Crystal record: CrRuCN (R3m)

This crystal was built from TiMoCN (R3m; itself made from NbN by substitution) by replacing Ti by Zr, then replacing Zr by Cr, then replacing Mo by Ru.

PBE: plane-wave DFT (VASP), gave the structure
SevenNet-0: machine-learned potential, relaxed for itself

Computing times, on virtual CPUs of a shared server
Method | k-points | One run
PBE (VASP) | 15×15×15 | 7.5 min on 2 CPUs
SevenNet-0 | n/a | under 1 s on 1 CPU
One run is the wall time to compute the 4-atom cell from scratch, at fixed geometry with those k-points, plus any analysis of its bands, orbitals and charges, which differs between methods.

A machine-learned potential finds that this structure, once disturbed, distorts and gains at least 187 meV per atom. The density of states is a broadened average over interpolated bands, and can be 20% or more from the value at the Fermi level itself. The formation energy's elemental references include diamond-cubic C. The Fermi velocity is from interpolated bands, which at times puts it 10 to 20% too low. Bulk CrRuCN was computed with parallel spins. At its relaxed geometry under PBE, the lower of two antiparallel starts ends about 40 meV per magnetic atom higher, and no other order was tried.

data_CrRuCN
_symmetry_space_group_name_H-M 'R3m'
_symmetry_Int_Tables_number 160
_cell_length_a 3.028
_cell_length_b 3.028
_cell_length_c 14.687
_cell_angle_alpha 90
_cell_angle_beta 90
_cell_angle_gamma 120
loop_
_atom_site_label
_atom_site_fract_x
_atom_site_fract_y
_atom_site_fract_z
C1 0 0 0.9963
N1 0 0 0.4848
Cr1 0 0 0.7524
Ru1 0 0 0.2665

Property | PBE | SevenNet-0
Formation energy (eV/atom) | 0.273 | 0.129
Spin moment per atom (μB) | 0.35 | n/a
Volume per atom (Å³) | 9.72 | 10.34
Density of states at E_F (states/eV per atom) | 0.83 | n/a
Mean Fermi velocity (10⁵ m/s) | 1.6 | n/a

It has no band gap in PBE, and the states at the Fermi level are mainly Ru d and Cr d.

At 0 K, SevenNet-0 finds it unstable against strain. In PBE it is unstable against its elements.